Relaxed structures: V8Al

Films of V8Al with (110) faces were cut to different thicknesses. Each has the bulk's composition, and bare surfaces. The in-plane lattice was held at the bulk's, and all atoms relaxed.

V8Al (I4/mmm), relaxed in PBEsol (GPAW):
{"group": "I4/mmm", "cell": {"a": 8.919, "c": 3.017}, "sites": [["Al", "2a", 0, 0, 0], ["V", "8h", 0.1729, 0.1729, 0.5], ["V", "8i", 0, 0.3354, 0]]}

The (110) surface of V8Al (I4/mmm), 6.3 Å film, relaxed in r2SCAN (VASP):
9
Lattice="6.5149 -0.0087 0 -0.7064 2.9591 0 0 0 17.3625" pbc="T T F"
V 0 0 6.495
V 4.206 1.004 6.726
V 1.603 1.946 6.726
V 2.036 0.486 8.681
Al -0.353 1.48 8.681
V 3.772 2.464 8.681
V 4.206 1.004 10.636
V 1.603 1.946 10.636
V 0 0 10.867

The (110) surface of V8Al (I4/mmm), 6.3 Å film, relaxed in PBEsol (GPAW):
9
Lattice="6.4852 -0.0027 0 -0.7005 2.9344 0 0 0 17.3625" pbc="T T F"
V 0 0 6.498
V 4.183 0.998 6.722
V 1.602 1.933 6.722
V 2.042 0.487 8.681
Al -0.35 1.467 8.681
V 3.743 2.444 8.681
V 4.183 0.998 10.641
V 1.602 1.933 10.641
V 0 0 10.865

The (110) surface of V8Al (I4/mmm), 12.6 Å film, relaxed in r2SCAN (VASP):
18
Lattice="6.5149 -0.0087 0 -0.7064 2.9591 0 0 0 23.659" pbc="T T F"
V 0 0 6.549
V 4.179 0.998 6.732
V 1.63 1.953 6.732
V 2.067 0.493 8.644
V 3.742 2.457 8.644
Al -0.353 1.48 8.689
V 4.101 0.979 10.786
V 1.707 1.971 10.786
V 0 0 10.862
V -0.353 1.48 12.797
V 2.061 0.492 12.873
V 3.748 2.459 12.873
Al 0 0 14.97
V 4.095 0.977 15.015
V 1.714 1.973 15.015
V 1.983 0.473 16.927
V 3.826 2.477 16.927
V -0.353 1.48 17.11

The (110) surface of V8Al (I4/mmm), 12.6 Å film, relaxed in PBEsol (GPAW):
18
Lattice="6.4852 -0.0027 0 -0.7005 2.9344 0 0 0 23.659" pbc="T T F"
V 0 0 6.547
V 4.156 0.992 6.725
V 1.628 1.94 6.725
V 2.074 0.495 8.657
Al -0.35 1.467 8.687
V 3.71 2.437 8.657
V 4.081 0.974 10.791
V 1.704 1.958 10.791
V 0 0 10.868
V -0.35 1.467 12.791
V 2.054 0.49 12.868
V 3.73 2.441 12.868
Al 0 0 14.972
V 4.061 0.969 15.002
V 1.724 1.962 15.002
V 1.979 0.472 16.934
V 3.806 2.459 16.934
V -0.35 1.467 17.112

The (110) surface of V8Al (I4/mmm), 18.9 Å film, relaxed in r2SCAN (VASP):
27
Lattice="6.5149 -0.0087 0 -0.7064 2.9591 0 0 0 29.9555" pbc="T T F"
V 0 0 6.531
V 4.174 0.996 6.706
V 1.635 1.954 6.706
V 2.064 0.493 8.62
V 3.744 2.458 8.62
Al -0.353 1.48 8.674
V 0 0 10.849
V 4.109 0.981 10.761
V 1.699 1.97 10.761
V -0.353 1.48 12.797
V 2.071 0.494 12.853
V 3.737 2.456 12.853
Al 0 0 14.978
V 4.037 0.964 14.978
V 1.772 1.987 14.978
V 2.071 0.494 17.103
V 3.737 2.456 17.103
V -0.353 1.48 17.159
V 0 0 19.106
V 4.109 0.981 19.194
V 1.699 1.97 19.194
V 2.064 0.493 21.336
Al -0.353 1.48 21.281
V 3.744 2.458 21.336
V 4.174 0.996 23.25
V 1.635 1.954 23.25
V 0 0 23.424

The (110) surface of V8Al (I4/mmm), 18.9 Å film, relaxed in PBEsol (GPAW):
27
Lattice="6.4852 -0.0027 0 -0.7005 2.9344 0 0 0 29.9555" pbc="T T F"
V 0 0 6.545
V 4.152 0.991 6.718
V 1.633 1.941 6.718
V 2.073 0.495 8.651
Al -0.35 1.467 8.686
V 3.712 2.437 8.651
V 4.089 0.976 10.781
V 1.696 1.956 10.781
V 0 0 10.866
V -0.35 1.467 12.798
V 2.062 0.492 12.861
V 3.723 2.439 12.861
Al 0 0 14.978
V 4.016 0.959 14.978
V 1.769 1.973 14.978
V 2.062 0.492 17.095
V 3.723 2.439 17.095
V -0.35 1.467 17.157
V 0 0 19.09
V 4.089 0.976 19.174
V 1.696 1.956 19.174
V 2.073 0.495 21.305
Al -0.35 1.467 21.269
V 3.712 2.437 21.305
V 4.152 0.991 23.237
V 1.633 1.941 23.237
V 0 0 23.41
